Crystal record: CrFe4As2 (P42/mnm)

The starting structure is that of ZrNi4As2 (P42/mnm), with Zr replaced by Cr, and Ni replaced by Fe.

VASP relaxed the atoms and the lattice in PBE, with PBE PAW potentials (Cr_pv, Fe_pv, As), a 520 eV cutoff, Gaussian smearing of 0.1 eV and 4×4×7 k-points along the computed cell's own vectors. The spins are collinear and spin–orbit coupling is left out, so no moment has an orbital part. An atom's moment is the part within a sphere round it, so the atoms' moments needn't add up to the cell's. In a test, such moments on V to Ni lay typically 0.2 to 0.4 μB from measured ordered moments. In a test, a search of spin orders like the one below ended with antiparallel spins for three in four known antiferromagnets, and with parallel ones for seven in eight ferromagnets.

Computing times, on virtual CPUs of a shared server
Method | k-points | Work | Runs | Total CPU time
PBE (VASP) | 4×4×7 | 1 cell of 14 atoms, relaxed | 5 | 1.9 h
A total includes any relaxation, mostly from another method's geometry, and further runs for band edges, spin states, other properties or references, whose cells and meshes can differ.

The PBE formation energy is against the pure elements, each relaxed by the same method, and has no fitted corrections. In a test on known compounds, such values lay typically 0.05 eV per atom from measured enthalpies, and over 0.18 in one case of ten.

The crystal is tetragonal (P42/mnm). Its 14-atom cell in extended XYZ format, in Å:
14
Lattice="6.8738 0 0 0 6.8738 0 0 0 3.8662" pbc="T T T"
Cr 3.437 3.437 0
Cr 0 0 1.933
Fe 1.03 4.1 1.933
Fe 5.844 2.774 1.933
Fe 2.407 0.663 0
Fe 4.467 6.211 0
Fe 4.1 1.03 1.933
Fe 2.774 5.844 1.933
Fe 0.663 2.407 0
Fe 6.211 4.467 0
As 4.89 4.89 1.933
As 1.984 1.984 1.933
As 5.421 1.453 0
As 1.453 5.421 0

Spin moments in μB, in the same order of atoms:
PBE: 3.09 3.09 1.73 1.73 1.73 1.73 1.73 1.73 1.73 1.73 −0.11 −0.11 −0.11 −0.11

Property | Method and value
Net spin moment of the 14-atom cell | PBE gives 19.60 μB
Formation energy | PBE gives 0.022 eV/atom
Volume | PBE gives 13.05 Å³ per atom

In PBE the state given has parallel spins, and no gap or one of under 0.1 eV. Its spins started with sizes of 3 μB on Cr and 3 μB on Fe. The crystal was first relaxed from a start with parallel spins, and two other patterns of signs were then tried at that geometry. The first state is the one given. The nearest other had antiparallel spins that don't cancel, with a net moment of 12.77 μB for this cell, and lay 13 meV per atom of Cr or Fe above it. An order that wasn't tried may lie lower. The relaxation kept the symmetry of the atoms and their starting spins. Any distortions of under 0.02 Å were then averaged out.

As the formation energy is positive, the crystal is unstable against its elements in this method.